Ru2OsP12 (P1)

This crystal was built from OsP4 (P-1) by replacing 66.7% of the Os by Ru in an ordered pattern.

Method
VASP relaxed the cell in r2SCAN, with PBE PAW potentials (P, Ru_pv, Os), a 450 eV cutoff, Gaussian smearing of 0.02 eV. That geometry also served for the hybrid HSE06 (Quantum ESPRESSO).

Computing times, on virtual CPUs of a shared Intel Xeon server
Method | k-points | One run
r2SCAN (VASP) | 6×4×4 | not given
r2SCAN+rVV10 (VASP) | 6×4×4 | not given
MGGAC (VASP) | 6×4×4 | not given
HSE06 (Quantum ESPRESSO) | 3×2×2 | 7.2 min on 16 CPUs
B3LYP (Quantum ESPRESSO) | 3×2×2 | 7.4 min on 16 CPUs
PBEsol+DMFT (w2dynamics) | 8×6×6 | not given
One run is the wall time to compute the 15-atom cell from scratch, at fixed geometry with those k-points, plus any analysis of its bands, orbitals and charges, which differs between methods. DMFT's k-points and times are for primitive cells, which can have fewer atoms, and one run covers its bands and all the iterations of its loop.

The HSE06 k-mesh misses a band edge, which was reached by a step of 0.63 eV along the r2SCAN bands. Spin-orbit coupling is left out of the properties listed below, though the crystal holds Os. The formation energy's elemental references include orthorhombic P. Optical values are for the mean permittivity over polarisations, from direct transitions, broadened by 0.1 eV or more, and lack excitons, local fields and phonons. They have a k-mesh of their own (8×6×6), which can leave them a few per cent off. For HSE06 they come from the transitions of r2SCAN, all moved by the difference between the direct gaps, which can jump by a few tenths of an eV where that gap changes its k-point or its bands. The onset of absorption is not the band gap. In tests on known crystals, it was typically 23% too low in PBEsol and 8% too low in r2SCAN, but 9% too high with the hybrid HSE06.

Structure
The crystal is triclinic, P1 (No. 1), with a = 4.726 Å, b = 7.168 Å, c = 7.551 Å, α = 111.2°, β = 90.3°, γ = 100.5°. Its sites are P (0.179, 0.162, 0.785), (0.821, 0.839, 0.215), (0.207, 0.704, 0.877), (0.794, 0.296, 0.124), (0.272, 0.427, 0.449), (0.726, 0.573, 0.548), (0.340, 0.914, 0.563), (0.658, 0.085, 0.438), (0.392, 0.169, 0.232), (0.608, 0.831, 0.768), (0.404, 0.632, 0.099), (0.600, 0.367, 0.901); Ru (0.000, 0.000, 0.000), (0.059, 0.627, 0.328); Os (0.941, 0.373, 0.671).

Properties
Property | Method and value
Band gap (eV) | r2SCAN gives 1.37, HSE06 gives 1.99
Formation energy (eV/atom) | r2SCAN gives −0.510
Volume per atom (Å³) | r2SCAN gives 15.58
Onset of strong absorption (10 per μm), in eV | r2SCAN gives 2.04, HSE06 gives 2.53

In r2SCAN the gap is indirect; the valence edge is mainly P p, Ru d and Os d. Dynamical mean-field theory (PBEsol+DMFT in w2dynamics; U = 4.7 eV and J = 0.62 eV on Ru d; a static U of 2 eV on P p) describes the paramagnet at 600 K. Such results depend on U and J, and a gap is typically 0.6 eV off. The paramagnet is an insulator, whose states are 28% Ru d just below the gap and 24% just above. It has a gap of about 1.3 eV and no large unscreened d moment.

Stability
At 0 K, PBEsol in the program VASP finds no imaginary vibration at the zone centre.